Relaxed structures from a DFT study of interstitial Zn in Si2CN4 (Aea2)

They can include metastable forms and reference structures, such as a clean host or a free molecule. Learned potentials proposed many of the starting structures, and made any amorphous part.

A periodic cell (C12N48Si24Zn, charge -2), relaxed in r2SCAN:
85
Lattice="10.9346 0 0 5.4673 -6.963 -7.2743 5.4673 6.963 -7.2743" pbc="T T T"
C 10.933 0.005 -14.334
C 16.417 -0.024 -14.325
N 13.765 -1.223 -11.924
N 19.329 -1.206 -11.89
C 13.656 -0.024 -11.93
C 19.169 -0.011 -11.9
N 13.513 1.175 -11.903
N 19.039 1.186 -11.871
Si 13.154 -4.166 -9.713
Si 7.663 -4.129 -9.698
Si 10.429 -2.845 -9.719
Si 15.879 -2.696 -9.723
N 16.182 -1.083 -9.748
Si 16.938 2.701 -9.677
Si 11.47 2.815 -9.718
Si 14.22 4.128 -9.705
Si 8.748 4.163 -9.717
N 10.794 -1.21 -9.451
C 10.953 -0.014 -9.475
N 11.111 1.181 -9.433
N 16.627 1.151 -9.371
N 17.092 -3.739 -8.962
N 8.911 -3.182 -8.955
N 14.362 -3.186 -8.964
N 7.531 3.206 -8.968
N 12.988 3.164 -8.958
N 15.732 3.784 -8.968
N 11.643 -3.79 -8.941
C 16.429 -0.072 -8.942
N 10.254 3.765 -8.949
Si 11.491 -4.168 -7.274
Si 5.986 -4.113 -7.296
Si 8.758 -2.835 -7.278
Si 14.201 -2.841 -7.296
Si 7.675 2.82 -7.311
Si 13.143 2.81 -7.283
Si 10.404 4.122 -7.278
Si 15.901 4.118 -7.29
C 8.299 0.003 -7.067
C 13.594 -0.029 -7.054
N 8.157 1.2 -7.073
N 5.607 -5.757 -7.042
N 11.105 -5.792 -7.026
N 8.454 -1.193 -6.992
N 13.709 -1.231 -7.027
Zn 5.519 -0.118 -6.99
N 13.474 1.17 -7.017
N 10.795 5.745 -7.013
N 5.321 5.768 -7.022
N 7.514 -3.779 -6.537
N 13.007 -3.825 -6.526
N 10.264 -3.211 -6.523
N 15.726 -3.126 -6.534
N 6.168 3.136 -6.529
N 11.629 3.161 -6.529
N 8.891 3.774 -6.537
N 14.374 3.762 -6.538
C 5.493 -0.022 -5.032
Si 7.663 -4.159 -4.857
Si 8.727 4.114 -4.855
Si 14.227 4.126 -4.857
Si 13.157 -4.152 -4.836
Si 10.425 -2.86 -4.838
Si 4.968 -2.712 -4.823
Si 5.989 2.687 -4.832
Si 11.468 2.814 -4.845
N 10.766 -1.215 -4.601
C 10.957 -0.025 -4.626
N 11.15 1.165 -4.6
N 5.324 -1.163 -4.379
N 5.64 1.132 -4.404
N 6.148 -3.819 -4.119
N 11.642 -3.805 -4.096
N 3.432 -3.172 -4.11
N 8.894 -3.2 -4.109
N 7.519 3.15 -4.107
N 12.99 3.177 -4.106
N 10.232 3.74 -4.111
N 4.802 3.777 -4.116
N 8.367 -1.211 -2.164
C 2.74 0.014 -2.178
C 8.214 -0.015 -2.184
N 2.908 -1.177 -2.128
N 2.54 1.204 -2.145
N 8.09 1.182 -2.122

A periodic cell (C24N96Si48Zn, charge -2), relaxed in r2SCAN:
169
Lattice="0 -13.9259 0 0 0 -14.5487 10.9346 -6.963 -7.2743" pbc="T T T"
N 10.79 -8.153 -21.555
N 10.246 -17.115 -21.07
Si 7.641 -18.05 -19.403
Si 10.398 -16.753 -19.395
Si 8.713 -9.779 -19.396
C 10.926 -13.93 -19.168
C 8.203 -6.948 -19.178
N 8.049 -5.752 -19.163
N 10.781 -15.127 -19.132
N 8.366 -8.141 -19.134
N 10.24 -10.136 -18.653
N 8.881 -17.1 -18.65
N 7.512 -10.743 -18.648
Si 8.719 -16.738 -16.976
Si 7.659 -11.122 -16.985
Si 4.944 -9.795 -16.984
Si 10.394 -9.789 -16.975
Si 5.986 -4.141 -16.988
N 8.374 -15.116 -16.695
C 8.211 -13.921 -16.718
N 8.091 -12.724 -16.657
N 5.3 -8.162 -16.699
N 10.772 -8.16 -16.712
C 5.467 -6.968 -16.733
C 10.932 -6.966 -16.741
N 5.634 -5.774 -16.701
N 7.504 -17.709 -16.226
N 10.239 -17.111 -16.228
N 6.164 -10.737 -16.21
N 3.427 -10.153 -16.221
N 8.881 -10.139 -16.228
N 4.765 -3.201 -16.216
Si 7.657 -18.068 -14.55
Si 4.927 -16.753 -14.551
Si 10.393 -16.747 -14.554
Si 0.536 -11.102 -14.551
Si 8.728 -9.789 -14.553
Si 2.194 -4.143 -14.561
Si 6.002 -11.112 -14.544
Si 3.274 -9.791 -14.546
N 5.303 -15.127 -14.289
N 10.761 -15.12 -14.295
C 0.011 -13.923 -14.316
C 5.464 -13.933 -14.318
C 10.916 -13.925 -14.321
N 0.165 -12.728 -14.291
N 5.626 -12.738 -14.286
N 2.89 -8.163 -14.291
N 8.362 -8.158 -14.286
C 2.726 -6.969 -14.325
C 8.2 -6.964 -14.318
N 2.558 -5.776 -14.3
N 8.044 -5.768 -14.29
N 6.148 -17.716 -13.796
N 8.882 -17.107 -13.8
N 2.047 -10.747 -13.796
N 7.515 -10.747 -13.794
N 4.782 -10.148 -13.79
N 10.249 -10.136 -13.806
N 0.677 -3.789 -13.807
N 3.412 -3.191 -13.806
Si 8.724 -16.731 -12.124
Si 2.207 -11.118 -12.12
Si 7.662 -11.095 -12.109
Si 4.948 -9.798 -12.106
Si 10.403 -9.778 -12.129
Si 0.52 -4.142 -12.128
Si 5.982 -4.134 -12.112
Si 3.257 -2.829 -12.127
N 2.813 -15.139 -11.919
N 8.393 -15.1 -11.879
C 2.71 -13.94 -11.908
C 8.222 -13.907 -11.891
N 2.564 -12.743 -11.865
N 8.092 -12.711 -11.867
N 5.297 -8.159 -11.866
N 10.788 -8.151 -11.875
C 5.476 -6.968 -11.892
N 0.14 -5.771 -11.871
N 5.659 -5.777 -11.866
N 7.503 -17.685 -11.374
N 10.243 -17.1 -11.375
N 0.685 -10.753 -11.374
N 6.164 -10.741 -11.36
N 3.419 -10.146 -11.374
N 8.889 -10.113 -11.381
N 2.031 -3.797 -11.381
N 4.747 -3.21 -11.376
Si 7.642 -18.024 -9.69
Si 10.4 -16.732 -9.701
Si 4.934 -16.606 -9.714
N 5.244 -14.997 -9.725
Si 5.986 -11.209 -9.668
Si 0.532 -11.108 -9.698
Si 3.281 -9.789 -9.693
Si 8.725 -9.751 -9.704
Si 2.21 -4.139 -9.702
C 10.931 -13.909 -9.472
N 8.395 -8.109 -9.455
C 2.715 -6.969 -9.472
C 8.214 -6.917 -9.472
N 10.783 -15.106 -9.448
N 5.677 -12.759 -9.375
N 0.153 -12.734 -9.434
N 2.864 -8.165 -9.442
N 2.556 -5.775 -9.442
N 8.043 -5.724 -9.43
N 6.138 -17.659 -8.953
N 7.518 -10.697 -8.957
N 4.788 -10.122 -8.955
N 10.249 -10.115 -8.957
N 0.681 -3.791 -8.955
N 3.412 -3.173 -8.956
N 8.886 -17.074 -8.948
C 5.479 -13.977 -8.926
N 2.043 -10.748 -8.948
Si 8.735 -16.726 -7.27
Si 2.201 -11.101 -7.273
Si 7.664 -11.082 -7.295
Si 4.955 -9.785 -7.278
Si 10.396 -9.775 -7.276
Si 0.531 -4.146 -7.278
Si 5.969 -4.097 -7.283
Si 3.249 -2.818 -7.287
N 2.752 -15.14 -7.019
N 8.454 -15.086 -6.977
Zn 5.497 -14.021 -6.973
C 2.632 -13.94 -7.043
C 8.297 -13.89 -7.046
N 2.509 -12.741 -7.002
N 8.146 -12.695 -7.045
N 5.302 -8.137 -7.006
C 5.453 -6.938 -7.041
N 0.137 -5.768 -7.013
N 5.602 -5.738 -7.017
N 7.497 -17.671 -6.53
N 6.16 -10.763 -6.521
N 0.684 -10.732 -6.523
N 3.428 -10.151 -6.526
N 8.882 -10.112 -6.527
N 2.048 -3.812 -6.53
N 4.77 -3.107 -6.528
C 5.474 -13.931 -5.016
Si 4.947 -16.619 -4.818
Si 5.981 -11.223 -4.828
Si 0.533 -11.096 -4.849
Si 3.286 -9.794 -4.846
Si 2.213 -4.144 -4.847
C 0.004 -13.918 -4.625
N 0.151 -12.722 -4.592
N 2.878 -8.169 -4.59
C 2.721 -6.973 -4.615
N 2.556 -5.78 -4.579
N 5.285 -15.07 -4.361
N 5.646 -12.777 -4.39
N 6.131 -17.722 -4.111
N 2.047 -10.751 -4.098
N 4.794 -10.134 -4.106
N 0.684 -3.784 -4.108
N 3.415 -3.179 -4.101
Si 2.204 -11.114 -2.423
Si 0.528 -4.125 -2.429
Si 3.271 -2.805 -2.436
C 2.713 -13.932 -2.165
N 0.149 -5.752 -2.16
N 2.857 -15.126 -2.107
N 2.525 -12.741 -2.138
N 0.686 -10.731 -1.675
N 2.043 -3.783 -1.684

A periodic cell (C12N48Si24Zn, charge -1, atomic moments summing to 0.6 μB), relaxed in r2SCAN:
85
Lattice="10.9346 0 0 5.4673 -6.963 -7.2743 5.4673 6.963 -7.2743" pbc="T T T"
C 10.904 0.045 -14.337
C 16.422 0.019 -14.301
C 14.19 0.097 -12.011
N 13.717 -1.131 -11.908
C 19.119 0.033 -11.86
N 13.399 1.125 -11.923
N 19.234 -1.167 -11.843
N 18.988 1.232 -11.828
Zn 11.875 -0.299 -11.497
Si 7.675 -4.13 -9.668
Si 13.146 -4.102 -9.674
Si 15.878 -2.77 -9.677
C 10.968 -0.021 -9.73
Si 11.457 2.733 -9.651
Si 16.944 2.864 -9.669
Si 8.76 4.151 -9.661
Si 14.19 4.153 -9.67
Si 10.402 -2.712 -9.623
N 16.236 -1.144 -9.386
C 16.387 0.051 -9.438
N 16.538 1.246 -9.411
N 10.609 -1.127 -9.153
N 11.05 1.176 -9.238
N 11.633 -3.75 -8.928
N 17.095 -3.737 -8.934
N 8.892 -3.199 -8.909
N 14.37 -3.141 -8.918
N 7.528 3.186 -8.916
N 12.995 3.173 -8.915
N 10.276 3.815 -8.934
N 15.728 3.842 -8.921
Si 6 -4.095 -7.259
Si 11.478 -4.115 -7.256
Si 10.422 4.155 -7.261
Si 8.732 -2.81 -7.247
Si 14.21 -2.782 -7.24
Si 7.686 2.822 -7.237
Si 13.154 2.842 -7.24
Si 15.884 4.176 -7.241
N 5.536 -5.719 -7.081
N 11.157 -5.755 -7.017
N 13.837 -1.159 -6.981
C 8.164 -0.009 -6.994
C 13.693 0.037 -6.989
N 7.996 1.185 -6.975
N 5.334 5.807 -6.958
N 10.772 5.791 -7.002
N 8.294 -1.206 -6.933
N 13.569 1.234 -6.92
N 7.512 -3.79 -6.505
N 12.994 -3.755 -6.495
N 10.246 -3.177 -6.489
N 15.731 -3.126 -6.491
N 6.166 3.208 -6.491
N 11.647 3.216 -6.489
N 8.914 3.784 -6.505
N 14.37 3.831 -6.491
Si 7.696 -4.177 -4.828
Si 13.159 -4.102 -4.819
Si 4.98 -2.803 -4.803
Si 10.407 -2.799 -4.824
Si 6.003 2.871 -4.804
Si 11.471 2.856 -4.823
Si 8.743 4.218 -4.838
Si 14.204 4.181 -4.811
N 10.742 -1.157 -4.58
C 5.489 0.038 -4.567
C 10.908 0.038 -4.6
N 11.067 1.234 -4.552
N 5.357 -1.163 -4.545
N 5.616 1.24 -4.528
N 6.175 -3.807 -4.069
N 11.647 -3.736 -4.067
N 8.906 -3.18 -4.066
N 3.446 -3.14 -4.071
N 7.527 3.229 -4.074
N 12.997 3.185 -4.072
N 4.802 3.878 -4.063
N 10.266 3.851 -4.079
N 8.349 -1.173 -2.153
C 2.705 0 -2.158
C 8.202 0.025 -2.19
N 8.057 1.223 -2.171
N 2.896 -1.189 -2.115
N 2.498 1.187 -2.143

A periodic cell (C12N48Si24Zn, charge +1, atomic moments summing to 0.6 μB), relaxed in r2SCAN:
85
Lattice="10.9346 0 0 5.4673 -6.963 -7.2743 5.4673 6.963 -7.2743" pbc="T T T"
C 10.909 0.029 -14.352
C 16.414 -0.031 -14.225
N 13.764 -1.274 -11.901
N 19.363 -1.219 -11.863
C 13.639 -0.074 -11.936
C 19.19 -0.026 -11.891
N 13.502 1.124 -11.91
N 19.02 1.167 -11.855
Si 14.212 4.088 -9.754
Si 13.187 -4.183 -9.732
Si 7.687 -4.136 -9.73
Si 10.456 -2.871 -9.732
Si 15.887 -2.809 -9.75
Si 11.487 2.745 -9.731
Si 16.95 2.815 -9.738
Si 8.732 4.141 -9.744
N 10.881 -1.241 -9.497
N 16.239 -1.177 -9.52
C 10.937 -0.038 -9.481
C 16.392 0.017 -9.504
N 10.985 1.173 -9.405
N 16.536 1.213 -9.426
N 11.658 -3.88 -8.981
N 17.113 -3.756 -8.988
N 8.932 -3.194 -8.987
N 14.374 -3.176 -8.99
N 13.005 3.113 -8.988
N 7.548 3.156 -8.998
N 15.737 3.82 -9.003
N 10.328 3.885 -9.007
Si 11.501 -4.189 -7.289
Si 6.026 -4.134 -7.32
Si 8.769 -2.838 -7.309
Si 14.215 -2.834 -7.308
Si 7.677 2.791 -7.324
Si 13.167 2.779 -7.301
Si 10.429 4.112 -7.259
Si 15.877 4.17 -7.32
C 8.2 -0.028 -7.078
N 7.984 1.158 -7.059
N 16.192 5.802 -7.057
N 5.61 -5.742 -7.042
N 8.404 -1.214 -7.032
N 13.809 -1.23 -6.991
C 13.683 -0.032 -7.049
N 13.559 1.166 -7.034
N 11.115 -5.804 -6.943
N 10.784 5.729 -6.898
N 7.546 -3.812 -6.564
N 13.027 -3.843 -6.562
N 10.288 -3.196 -6.566
N 15.751 -3.148 -6.569
N 11.643 3.123 -6.561
N 6.182 3.223 -6.582
N 8.914 3.722 -6.565
N 14.371 3.775 -6.567
Si 7.696 -4.208 -4.896
Si 13.168 -4.183 -4.879
Si 4.965 -2.868 -4.891
Si 10.426 -2.848 -4.885
N 5.583 1.14 -4.886
Si 6.014 2.802 -4.931
Si 11.49 2.779 -4.875
Si 8.736 4.081 -4.886
Si 14.226 4.119 -4.884
C 5.473 -0.043 -4.785
N 10.738 -1.22 -4.576
C 10.938 -0.032 -4.626
N 11.126 1.158 -4.605
N 5.398 -1.238 -4.486
N 6.176 -3.841 -4.132
N 11.653 -3.805 -4.139
N 3.452 -3.195 -4.135
N 8.913 -3.244 -4.143
N 7.529 3.075 -4.144
N 13.005 3.158 -4.135
N 4.804 3.72 -4.131
N 10.261 3.754 -4.144
N 8.176 -1.256 -2.258
Zn 5.791 -1.036 -2.313
C 8.289 -0.033 -2.256
N 2.916 -1.195 -2.206
C 2.721 0 -2.217
N 2.55 1.188 -2.168
N 8.232 1.162 -2.194

A periodic cell (C12N48Si24Zn, charge +1, atomic moments summing to 0.6 μB), relaxed in r2SCAN:
85
Lattice="10.9346 0 0 5.4673 -6.963 -7.2743 5.4673 6.963 -7.2743" pbc="T T T"
C 10.968 -0.023 -14.281
C 16.35 0.023 -14.324
C 19.109 -0.068 -11.888
C 13.648 0.013 -11.872
N 18.918 1.121 -11.897
N 13.572 1.215 -11.874
N 19.293 -1.258 -11.817
N 13.716 -1.197 -11.809
Si 7.653 -4.213 -9.714
Si 13.14 -4.151 -9.655
Si 10.389 -2.847 -9.72
Si 15.879 -2.825 -9.694
Si 11.471 2.793 -9.704
Si 16.923 2.787 -9.697
Si 8.73 4.088 -9.709
Si 14.204 4.14 -9.674
N 10.725 -1.215 -9.48
C 10.908 -0.024 -9.496
N 11.081 1.169 -9.454
N 16.265 -1.213 -9.41
C 16.392 -0.016 -9.433
N 16.521 1.182 -9.381
N 11.621 -3.779 -8.958
N 17.082 -3.822 -8.957
N 8.892 -3.265 -8.973
N 14.356 -3.173 -8.952
N 7.522 3.106 -8.958
N 12.992 3.139 -8.957
N 10.252 3.766 -8.957
N 15.731 3.792 -8.952
Si 5.999 -4.165 -7.274
Si 11.445 -4.134 -7.279
Si 8.725 -2.845 -7.322
Si 14.188 -2.834 -7.268
N 8.302 -1.182 -7.285
Si 7.677 2.822 -7.283
Si 13.132 2.795 -7.275
Si 15.877 4.133 -7.271
Si 10.4 4.16 -7.289
C 8.194 0.001 -7.184
N 5.674 -5.793 -6.978
N 11.003 -5.74 -7.019
N 13.806 -1.216 -7
C 13.638 -0.023 -7.019
N 13.461 1.169 -6.967
N 5.334 5.746 -6.971
N 10.752 5.788 -7.021
N 8.115 1.195 -6.883
N 7.51 -3.756 -6.523
N 12.966 -3.813 -6.53
N 15.705 -3.206 -6.53
N 10.239 -3.127 -6.536
N 6.16 3.142 -6.528
N 11.616 3.19 -6.538
N 8.882 3.801 -6.524
N 14.361 3.756 -6.533
Si 13.117 -4.208 -4.86
Si 4.911 -2.873 -4.852
Si 5.992 2.775 -4.861
Si 11.45 2.827 -4.869
Si 14.193 4.093 -4.857
Si 7.69 -4.118 -4.848
Si 10.425 -2.817 -4.849
Si 8.734 4.185 -4.85
Zn 8.413 0.967 -4.693
N 5.182 -1.218 -4.577
N 10.943 -1.206 -4.597
C 5.442 -0.049 -4.611
C 10.987 -0.007 -4.638
N 5.77 1.12 -4.583
N 10.903 1.214 -4.622
N 6.167 -3.788 -4.103
N 11.604 -3.832 -4.105
N 3.413 -3.264 -4.101
N 8.892 -3.111 -4.096
N 7.572 3.067 -4.12
N 12.975 3.103 -4.119
N 4.784 3.724 -4.115
N 10.251 3.815 -4.108
N 2.846 -1.266 -2.16
C 2.688 -0.073 -2.203
N 2.516 1.12 -2.189
C 8.191 -0.019 -2.068
N 8.043 1.186 -2.067
N 8.347 -1.211 -2.021

A periodic cell (C12N48Si24Zn, charge +2), relaxed in HSE06:
85
Lattice="10.9346 0 0 5.4673 -6.963 -7.2743 5.4673 6.963 -7.2743" pbc="T T T"
C 10.969 0.01 -14.267
C 16.394 0.019 -14.339
C 19.09 -0.066 -11.878
C 13.701 0.126 -11.88
N 18.935 1.122 -11.893
N 13.628 1.318 -11.87
N 19.234 -1.257 -11.811
N 13.774 -1.076 -11.837
Si 7.666 -4.217 -9.702
Si 13.15 -4.114 -9.711
Si 10.405 -2.834 -9.716
Si 15.891 -2.815 -9.679
Si 11.483 2.805 -9.712
Si 16.936 2.786 -9.677
Si 8.733 4.087 -9.696
Si 14.226 4.143 -9.664
N 10.772 -1.209 -9.465
C 10.952 -0.022 -9.51
N 11.13 1.164 -9.505
N 16.246 -1.201 -9.377
C 16.375 -0.01 -9.42
N 16.502 1.183 -9.401
N 11.643 -3.807 -8.969
N 17.094 -3.816 -8.953
N 8.899 -3.234 -8.969
N 12.999 3.176 -8.953
N 10.256 3.757 -8.953
N 14.374 -3.221 -8.939
N 7.547 3.067 -8.932
N 15.748 3.812 -8.944
Si 6.008 -4.137 -7.263
Si 11.468 -4.139 -7.278
Si 8.752 -2.822 -7.32
Si 14.194 -2.827 -7.264
Si 13.142 2.798 -7.273
Si 10.423 4.172 -7.297
Si 15.873 4.17 -7.262
N 8.413 -1.112 -7.211
Si 7.685 2.84 -7.247
N 11.059 -5.753 -7.052
N 5.708 -5.771 -6.965
N 13.794 -1.206 -7.048
C 8.261 0.035 -6.993
C 13.631 -0.019 -7.043
N 13.452 1.167 -6.98
N 5.297 5.79 -6.972
N 10.794 5.791 -7.033
N 8.145 1.225 -6.642
N 12.981 -3.81 -6.523
N 7.512 -3.68 -6.518
N 15.71 -3.181 -6.523
N 10.258 -3.136 -6.529
N 6.16 3.18 -6.534
N 11.624 3.193 -6.533
N 8.898 3.843 -6.524
N 14.364 3.762 -6.526
Si 5.982 2.818 -4.873
Si 11.442 2.857 -4.868
Si 14.177 4.104 -4.85
Si 8.754 4.317 -4.873
Si 13.141 -4.204 -4.85
Si 7.696 -4.037 -4.847
Si 4.915 -2.82 -4.848
Si 10.452 -2.821 -4.846
C 10.895 0.027 -4.671
N 10.71 1.254 -4.656
Zn 8.651 1.472 -4.67
N 5.19 -1.155 -4.602
N 10.921 -1.154 -4.641
C 5.483 0.001 -4.619
N 5.832 1.159 -4.588
N 7.565 3.213 -4.158
N 11.632 -3.799 -4.083
N 6.183 -3.72 -4.096
N 3.426 -3.246 -4.093
N 8.908 -3.032 -4.097
N 12.967 3.081 -4.116
N 4.77 3.741 -4.107
N 10.242 3.85 -4.104
N 8.166 1.173 -2.645
C 8.259 -0.006 -2.29
N 2.829 -1.266 -2.151
C 2.698 -0.074 -2.185
N 2.551 1.117 -2.176
N 8.385 -1.156 -2.048

A periodic cell (C12N48Si24Zn, charge +1, net moment 1 μB), relaxed in HSE06:
85
Lattice="10.9346 0 0 5.4673 -6.963 -7.2743 5.4673 6.963 -7.2743" pbc="T T T"
C 10.909 -0.048 -14.316
C 16.458 -0.01 -14.341
N 19.258 -1.256 -11.869
C 19.095 -0.069 -11.907
N 18.921 1.116 -11.898
C 13.654 -0.02 -11.771
N 13.501 1.178 -11.778
N 13.814 -1.204 -11.731
Si 13.133 -4.169 -9.695
Si 7.677 -4.142 -9.701
Si 10.402 -2.803 -9.709
Si 15.876 -2.828 -9.691
Si 11.443 2.827 -9.699
Si 16.931 2.797 -9.695
Si 8.723 4.117 -9.74
Si 14.186 4.13 -9.688
N 10.754 -1.171 -9.455
C 10.888 0.02 -9.479
N 11.013 1.213 -9.454
N 16.258 -1.209 -9.407
C 16.43 -0.022 -9.437
N 16.606 1.164 -9.413
N 11.62 -3.768 -8.956
N 14.364 -3.212 -8.951
N 10.234 3.828 -8.954
N 17.097 -3.813 -8.947
N 8.886 -3.168 -8.941
N 7.505 3.211 -8.941
N 12.962 3.156 -8.948
N 15.701 3.752 -8.949
Si 5.99 -4.188 -7.282
Si 11.449 -4.139 -7.29
Si 14.19 -2.867 -7.277
Si 8.732 -2.777 -7.269
Si 7.691 2.844 -7.268
Si 13.119 2.755 -7.279
Si 10.426 4.144 -7.268
Si 15.847 4.092 -7.272
Zn 8.412 -6 -7.114
N 10.915 -5.759 -7.055
N 13.45 1.116 -7.057
N 5.771 -5.848 -7.018
N 8.257 -1.189 -6.968
N 13.828 -1.25 -6.977
C 13.641 -0.066 -7.044
C 8.183 0.014 -7.026
N 8.101 1.209 -7.033
N 10.943 5.762 -7.031
N 16.112 5.754 -7.013
N 7.565 -3.888 -6.538
N 12.97 -3.852 -6.538
N 10.246 -3.156 -6.527
N 15.713 -3.244 -6.533
N 11.608 3.136 -6.523
N 6.171 3.182 -6.521
N 14.351 3.695 -6.519
N 8.896 3.846 -6.514
Si 13.123 -4.212 -4.86
Si 4.923 -2.845 -4.866
Si 14.196 4.09 -4.854
Si 7.672 -4.151 -4.801
Si 10.413 -2.825 -4.84
Si 6.002 2.791 -4.85
Si 11.454 2.786 -4.842
Si 8.734 4.139 -4.819
C 5.443 -0.024 -4.651
N 5.257 -1.209 -4.639
N 10.791 -1.206 -4.571
C 10.924 -0.017 -4.588
N 5.619 1.162 -4.614
N 11.059 1.174 -4.542
N 6.156 -3.773 -4.101
N 11.619 -3.816 -4.102
N 3.428 -3.267 -4.116
N 8.893 -3.18 -4.096
N 7.519 3.144 -4.101
N 12.984 3.114 -4.1
N 4.781 3.759 -4.101
N 10.259 3.785 -4.096
N 2.838 -1.176 -2.435
C 2.725 -0.001 -2.33
N 8.345 -1.208 -2.16
C 8.174 -0.022 -2.175
N 7.995 1.163 -2.129
N 2.639 1.188 -2.041

A periodic cell (C12N48Si24Zn), relaxed in HSE06:
85
Lattice="10.9346 0 0 5.4673 -6.963 -7.2743 5.4673 6.963 -7.2743" pbc="T T T"
C 10.978 -0.004 -14.317
C 16.359 0.049 -14.312
N 13.781 -1.177 -11.874
N 19.278 -1.157 -11.903
C 13.669 0.022 -11.889
C 19.141 0.033 -11.926
N 13.557 1.22 -11.859
N 19.005 1.223 -11.903
Si 7.658 -4.125 -9.716
Si 13.125 -4.137 -9.66
Si 10.4 -2.783 -9.709
Si 15.864 -2.796 -9.706
Si 11.473 2.847 -9.701
Si 16.934 2.838 -9.712
Si 8.743 4.188 -9.712
Si 14.21 4.197 -9.665
N 16.213 -1.158 -9.501
C 10.926 0.031 -9.472
C 16.41 0.024 -9.486
N 11.135 1.211 -9.468
N 10.716 -1.149 -9.427
N 16.609 1.205 -9.424
N 8.909 -3.221 -8.966
N 14.354 -3.155 -8.951
N 12.981 3.22 -8.952
N 7.49 3.28 -8.971
N 11.614 -3.733 -8.94
N 17.091 -3.742 -8.945
N 10.244 3.795 -8.947
N 15.719 3.788 -8.945
C 8.196 0.017 -7.367
Si 6.001 -4.136 -7.274
Si 11.444 -4.099 -7.268
Si 8.715 -2.806 -7.313
Si 14.2 -2.786 -7.277
N 8.26 -1.177 -7.286
N 8.13 1.213 -7.339
Si 7.681 2.844 -7.322
Si 13.139 2.851 -7.279
Si 15.898 4.147 -7.271
Si 10.393 4.182 -7.274
C 13.675 0.033 -7.057
N 5.649 -5.774 -7.035
N 11.053 -5.725 -6.999
N 13.878 -1.148 -7.03
N 13.473 1.215 -7.037
N 5.379 5.767 -7.001
N 10.723 5.823 -7.027
N 7.513 -3.753 -6.517
N 12.961 -3.727 -6.526
N 15.707 -3.182 -6.525
N 10.224 -3.115 -6.525
N 6.175 3.151 -6.526
N 11.63 3.237 -6.526
N 8.886 3.779 -6.516
N 14.377 3.794 -6.527
Si 13.131 -4.121 -4.859
Si 4.928 -2.798 -4.857
Si 11.479 2.851 -4.857
Si 14.209 4.185 -4.86
Si 7.69 -4.107 -4.838
Si 10.421 -2.773 -4.846
Si 5.974 2.82 -4.843
Si 8.707 4.147 -4.841
Zn 8.218 0.062 -4.688
N 10.974 -1.192 -4.589
N 5.232 -1.15 -4.615
C 5.325 0.044 -4.617
C 11.09 0.006 -4.626
N 5.416 1.243 -4.569
N 11.208 1.197 -4.615
N 11.606 -3.797 -4.118
N 6.167 -3.736 -4.1
N 3.418 -3.162 -4.105
N 8.895 -3.101 -4.082
N 7.499 3.153 -4.078
N 12.983 3.234 -4.106
N 10.229 3.775 -4.102
N 4.796 3.852 -4.116
N 2.977 -1.14 -2.177
C 2.735 0.031 -2.212
N 2.494 1.202 -2.197
N 8.418 -1.153 -1.953
C 8.2 0.031 -2.005
N 7.982 1.215 -1.944

A periodic cell (C12N48Si24Zn, charge -1, net moment 1 μB), relaxed in HSE06:
85
Lattice="10.9346 0 0 5.4673 -6.963 -7.2743 5.4673 6.963 -7.2743" pbc="T T T"
C 10.937 -0.041 -14.36
Zn 16.412 -0.372 -12.08
N 13.717 -1.253 -11.859
N 19.339 -1.167 -11.922
C 13.542 -0.064 -11.886
C 19.247 0.032 -11.925
N 13.383 1.123 -11.871
N 19.136 1.225 -11.892
C 16.429 -0.079 -10.034
Si 13.137 -4.199 -9.687
Si 7.668 -4.132 -9.704
Si 10.415 -2.822 -9.685
Si 15.878 -2.768 -9.698
Si 16.94 2.663 -9.725
Si 11.436 2.84 -9.674
Si 14.222 4.075 -9.702
Si 8.709 4.157 -9.678
C 10.904 0.016 -9.451
N 16.626 1.074 -9.482
N 10.805 -1.182 -9.441
N 16.218 -1.188 -9.39
N 10.998 1.214 -9.416
N 17.083 -3.814 -8.963
N 14.359 -3.232 -8.957
N 7.521 3.14 -8.956
N 15.726 3.692 -8.965
N 11.616 -3.822 -8.948
N 8.889 -3.168 -8.948
N 12.969 3.151 -8.945
N 10.255 3.869 -8.929
Si 5.992 -4.176 -7.293
Si 11.461 -4.222 -7.265
Si 8.73 -2.84 -7.263
Si 14.205 -2.839 -7.295
Si 7.673 2.78 -7.287
Si 13.129 2.79 -7.27
Si 15.88 4.09 -7.306
Si 10.405 4.209 -7.232
N 16.233 5.736 -7.083
N 5.64 -5.817 -7.038
N 8.36 -1.217 -6.979
N 13.835 -1.211 -7.014
C 8.197 -0.029 -7.016
C 13.666 -0.026 -7.047
N 8.058 1.16 -6.981
N 13.471 1.158 -7.012
N 11.133 -5.836 -6.873
N 10.765 5.819 -6.722
N 7.505 -3.819 -6.523
N 12.981 -3.792 -6.536
N 10.246 -3.215 -6.531
N 15.706 -3.231 -6.52
N 6.166 3.163 -6.519
N 11.617 3.172 -6.526
N 14.367 3.748 -6.528
N 8.88 3.761 -6.526
Si 13.166 -4.126 -4.862
Si 10.414 -2.861 -4.856
Si 4.938 -2.826 -4.858
Si 5.983 2.796 -4.85
Si 11.461 2.802 -4.853
Si 8.701 4.086 -4.85
Si 14.213 4.145 -4.861
Si 7.646 -4.181 -4.846
N 5.359 -1.202 -4.646
N 10.723 -1.206 -4.61
C 5.45 -0.008 -4.644
C 10.931 -0.024 -4.62
N 5.537 1.187 -4.59
N 11.136 1.159 -4.582
N 6.146 -3.785 -4.082
N 11.654 -3.794 -4.118
N 8.901 -3.261 -4.104
N 3.428 -3.142 -4.088
N 7.503 3.106 -4.095
N 12.973 3.211 -4.105
N 4.787 3.792 -4.094
N 10.231 3.765 -4.12
N 8.402 -1.245 -2.193
C 8.206 -0.061 -2.202
C 2.722 0.01 -2.201
N 8.019 1.124 -2.169
N 2.622 1.204 -2.211
N 2.81 -1.187 -2.147
C 5.45 -0.019 -0.096
